ScLuO3 (P-3m1)

This crystal was modelled from LaLuO3 (P-3m1; itself made from La2O3 by substitution) by replacing La by Sc.

How was it computed?
PBEsol: plane-wave DFT (VASP), gave the structure
mBJ: DFT with a model potential (VASP), at the PBEsol geometry
MACE-MPA-0: machine-learned potential, relaxed for itself

Computing times, on virtual CPUs of a shared server
Method | k-points | One run
PBEsol (VASP) | 8×8×2 | 93 s on 1 CPU
mBJ (VASP) | 8×8×2 | 4.3 min on 1 CPU
MACE-MPA-0 | n/a | under 1 s on 1 CPU
One run is the wall time to compute the 10-atom cell from scratch, at fixed geometry with those k-points, plus any analysis of its bands, orbitals and charges, which differs between methods.

PBEsol (VASP): With the Lu_3 pseudopotential, Lu's bonds to O and F come out up to about 1% shorter than in all-electron runs with the same functional, and volumes up to 4% smaller.

Where are the atoms?
{"space_group": "P-3m1 (No. 164)", "abc_angstrom": [3.454, 3.454, 11.159], "angles": [90, 90, 120], "sites": [["O", "2d", 0.6667, 0.3333, 0.1693], ["O", "2d", 0.3333, 0.6667, 0.3158], ["O", "1a", 0, 0, 0], ["O", "1b", 0, 0, 0.5], ["Sc", "2d", 0.3333, 0.6667, 0.121], ["Lu", "2d", 0.6667, 0.3333, 0.3716]]}

Lu has 7 O at 2.09 to 2.46 Å; Sc has 7 O at 2.07 to 2.41 Å.

What does the calculation predict?
Property | PBEsol | mBJ | MACE-MPA-0
Band gap (eV) | 3.65 | 4.94 | n/a
Formation energy (eV/atom) | −3.642 | n/a | −3.660
Volume per atom (Å³) | 11.53 | n/a | 11.94
Mean static permittivity | 24.7 | n/a | n/a
Bulk modulus (GPa) | 176 | n/a | 161
Harmonic-mean electron mass (m_e) | 1.132 | 1.329 | n/a

In PBEsol the gap is indirect; the valence edge is mainly O p; the conduction edge is mainly Sc d.

What is known of its stability?
At 0 K, PBEsol finds no imaginary vibration at the zone centre, though MACE-MPA-0 finds it unstable, with imaginary vibration in a supercell of 40 atoms (down to 42i cm⁻¹).